Crystal record: TaWIrNi5 (Amm2)

This crystal was built from TaWIrCo5 (Amm2; itself made from TaCo3 by substitution) by replacing Co by Ni.

We optimised the atoms and lattice with plane-wave r2SCAN in our DFT code, keeping the symmetry. We then ran RPA@r2SCAN (VASP) on the result. For comparison we relaxed it with PBEsol (our DFT code) and the machine-learned potential PET-OMat-S.

Computing times, on virtual CPUs of a shared AMD EPYC server
Method | k-points | One run
r2SCAN (our DFT code) | 9×8×8 | 2 min on 1 CPU
PBEsol (our DFT code) | 9×8×8 | 77 s on 1 CPU
r2SCAN+rVV10 (our DFT code) | 9×8×8 | 84 s on 1 CPU
RPA@r2SCAN (VASP) | n/a | not given
PET-OMat-S | n/a | under 1 s on 1 CPU
One run is the wall time to compute the 8-atom cell from scratch, at fixed geometry with those k-points, plus any analysis of its bands, orbitals and charges, which differs between methods. The RPA's time for a cell covers about twenty starts of its program, on the primitive cell and several k-meshes, which count as one run.

The properties listed below are for a state with no moment on Ni. The RPA's numerical error is about 5 meV per atom in a crystal with a clear gap and 15 in one without, or at times three times that, so it doesn't resolve smaller differences. Its formation energies count from magnetic elements whose own energies can be 0.1 to 0.2 eV per atom off. The density of states is a broadened average over interpolated bands, and can be 20% or more from the value at the Fermi level itself.

The crystal is orthorhombic (Amm2). Its primitive cell in POSCAR format:
TaWIrNi5
1.0
4.2624 0 0
0 2.5921 4.4749
0 -2.5921 4.4749
Ni Ta W Ir
5 1 1 1
Direct
0 0.8378 0.8378
0 0.8218 0.3281
0 0.3281 0.8218
0.5 0.1678 0.6725
0.5 0.6725 0.1678
0.5 0.6718 0.6718
0 0.3337 0.3337
0.5 0.1665 0.1665

Property | r2SCAN | PBEsol | RPA@r2SCAN | PET-OMat-S
Formation energy (eV/atom) | −0.242 | −0.287 | −0.219 | −0.268
Volume per atom (Å³) | 12.36 | 12.25 | n/a | 12.64
Bulk modulus (GPa) | 271 | 275 | n/a | 248
Density of states at E_F (states/eV per atom) | 0.63 | 0.69 | n/a | n/a
Shear modulus (GPa) | 106 | 108 | n/a | 101
Debye temperature from elasticity (K) | 393 | 396 | n/a | 384

It has no band gap in r2SCAN, and the states at the Fermi level are mainly Ni d and W d.

At 0 K, PBEsol finds no imaginary vibration at the zone centre.